Relaxed structures: ZrO2

Films of ZrO2 with (100) faces were cut to different thicknesses. Each has the bulk's composition, and bare surfaces. The in-plane lattice was held at the bulk's, and all atoms relaxed.

The (100) surface of ZrO2 (P42/nmc), 5.4 Å film, relaxed in r2SCAN:
9
Lattice="3.6013 0 0 0 5.2278 0 0 0 16.5845" pbc="T T F"
O 0 3.647 6.361
O 0 1.18 6.56
Zr 1.801 2.623 6.652
Zr 0 0.1 8.292
O 1.801 1.408 8.292
O 1.801 3.996 8.292
Zr 1.801 2.623 9.932
O 0 1.18 10.024
O 0 3.647 10.224

The (100) surface of ZrO2 (P42/nmc), 7.2 Å film, relaxed in r2SCAN:
12
Lattice="3.6013 0 0 0 5.2278 0 0 0 18.3767" pbc="T T F"
O 0 1.844 6.408
O 0 4.281 6.354
Zr 1.801 3.136 6.767
Zr 0 0.471 7.864
O 1.801 4.576 8.157
O 1.801 1.858 8.331
O 0 0.756 10.046
O 0 3.265 10.22
Zr 1.801 2.143 10.512
Zr 0 4.705 11.61
O 1.801 0.77 11.969
O 1.801 3.561 12.023

The (100) surface of ZrO2 (P42/nmc), 9.0 Å film, relaxed in r2SCAN:
15
Lattice="3.6013 0 0 0 5.2278 0 0 0 20.1689" pbc="T T F"
O 0 3.83 6.422
O 0 1.354 6.48
Zr 1.801 2.702 6.714
Zr 0 0.047 8.067
O 1.801 1.431 8.278
O 1.801 4.073 8.254
O 0 0.77 10.084
Zr 1.801 2.464 10.084
O 0 3.366 10.084
O 1.801 1.431 11.891
O 1.801 4.073 11.915
Zr 0 0.047 12.102
Zr 1.801 2.702 13.455
O 0 1.354 13.689
O 0 3.83 13.747

The (100) surface of ZrO2 (P42/nmc), 10.8 Å film, relaxed in r2SCAN:
18
Lattice="3.6013 0 0 0 5.2278 0 0 0 21.9611" pbc="T T F"
O 0 2.223 6.342
O 0 4.666 6.28
Zr 1.801 3.524 6.677
Zr 0 0.852 7.812
O 1.801 4.951 8.087
O 1.801 2.242 8.24
O 0 1.19 9.983
O 0 3.701 10.121
Zr 1.801 2.662 10.358
Zr 0 5.179 11.604
O 1.801 4.14 11.84
O 1.801 1.424 11.978
O 0 0.372 13.721
O 0 2.891 13.874
Zr 1.801 1.762 14.149
Zr 0 4.318 15.284
O 1.801 0.391 15.619
O 1.801 3.176 15.682
